Crystal record: Nb10GaGe (C2/m)

This crystal was modelled from Nb5Ge (Cmmm) by replacing 50% of the Ge by Ga in an ordered pattern.

How was it computed?
We optimised the atoms and lattice with plane-wave r2SCAN in our DFT code, keeping the symmetry. For comparison we relaxed it with the hybrid HSE06 (our DFT code) and PBEsol (our DFT code).

Computing times, on virtual CPUs of a shared Intel Xeon server
Method | k-points | One run
r2SCAN (our DFT code) | 6×6×5 | 3.6 min on 1 CPU
PBEsol (our DFT code) | 6×6×5 | 2.3 min on 1 CPU
r2SCAN+SOC (our DFT code) | 6×6×5 | 2.5 min on 4 CPUs
HSE06 (our DFT code) | 6×6×5 | 2.8 min on 8 CPUs
One run is the wall time to compute the 12-atom cell from scratch, at fixed geometry with those k-points, plus any analysis of its bands, orbitals and charges, which differs between methods.

HSE06 tends to make a metal's bands too wide and its moments too large, so a GGA is often nearer to measurement. The density of states is a broadened average over interpolated bands, and can be 20% or more from the value at the Fermi level itself.

What does the calculation predict?
Property | Method and value
Formation energy (eV/atom) | r2SCAN gives −0.175, HSE06 gives −0.206, PBEsol gives −0.162
Volume per atom (Å³) | r2SCAN gives 17.47, HSE06 gives 17.31, PBEsol gives 17.01
Bulk modulus (GPa) | PBEsol gives 181
Density of states within 0.4 eV of E_F (states/eV per atom) | r2SCAN gives 0.82, HSE06 gives 0.66, PBEsol gives 0.86
Shear modulus (GPa) | PBEsol gives 51
Debye temperature from elasticity (K) | PBEsol gives 317

It has no band gap in r2SCAN, and the states at the Fermi level are mainly Nb d. It has none in HSE06 either. VdW-DF2 in the program VASP disagrees on the volume per atom, giving 18.74 Å³.

What is known of its stability?
At 0 K, r2SCAN finds no imaginary vibration at the zone centre.

Where are the atoms?
The crystal is monoclinic (C2/m). Its primitive cell in POSCAR format:
Nb10GaGe
1.0
4.4381 -0.005 3.4495
-4.4381 0.005 3.4495
2.2267 -6.8478 0
Ga Ge Nb
1 1 10
Direct
0.5 0 0
0 0.5 0
0 0 0
0.5 0.5 0
0.1665 0.8334 0.335
0.6666 0.3335 0.335
0.3334 0.6665 0.665
0.8335 0.1666 0.665
0.3294 0.1706 0.6801
0.8297 0.6703 0.6801
0.6706 0.8294 0.3199
0.1703 0.3297 0.3199